HfZrTiN3 (P-3m1)

This crystal was modelled from HfZrTiN3 (P3m1; itself made from HfN by substitution) by rearranging the Zr and Hf atoms into a pattern of space group P-3m1.

PBEsol: plane-wave DFT (VASP), gave the structure
PET-OMAD-S: machine-learned potential, relaxed for itself

Computing times, on virtual CPUs of a shared server
Method | k-points | One run
PBEsol (VASP) | 12×12×2 | 3.2 min on 2 CPUs
r2SCAN (VASP) | 12×12×2 | 8.6 min on 2 CPUs
PET-OMAD-S | n/a | under 1 s on 1 CPU
One run is the wall time to compute the 12-atom cell from scratch, at fixed geometry with those k-points, plus any analysis of its bands, orbitals and charges, which differs between methods.

The density of states is a broadened average over interpolated bands, and can be 20% or more from the value at the Fermi level itself. The k-mesh alone can make changes of about 3% in the density of states, so its trend here is hardly resolved.

The crystal is trigonal (P-3m1). Its primitive cell in POSCAR format:
HfZrTiN3
1.0
3.1367 0 0
-1.5684 2.7165 0
0 0 15.2711
N Ti Zr Hf
6 2 2 2
Direct
0.3333 0.6667 0.4175
0.3333 0.6667 0.9088
0 0 0.2395
0 0 0.7415
0.6667 0.3333 0.0868
0.6667 0.3333 0.5848
0.3333 0.6667 0.1632
0.3333 0.6667 0.6632
0 0 0.9997
0.6667 0.3333 0.3266
0 0 0.5017
0.6667 0.3333 0.8246

At 0 K, PET-OMAD-S finds no imaginary vibration in a supercell of 48 atoms.

Property | Method and value
Formation energy (eV/atom) | PBEsol gives −1.942, PET-OMAD-S gives −1.935
Volume per atom (Å³) | PBEsol gives 10.84, PET-OMAD-S gives 10.84
Bulk modulus (GPa) | PET-OMAD-S gives 249
Density of states within 0.4 eV of E_F (states/eV per atom) | PBEsol gives 0.34

It has no band gap in PBEsol, and the states at the Fermi level are mainly Ti d and Zr d.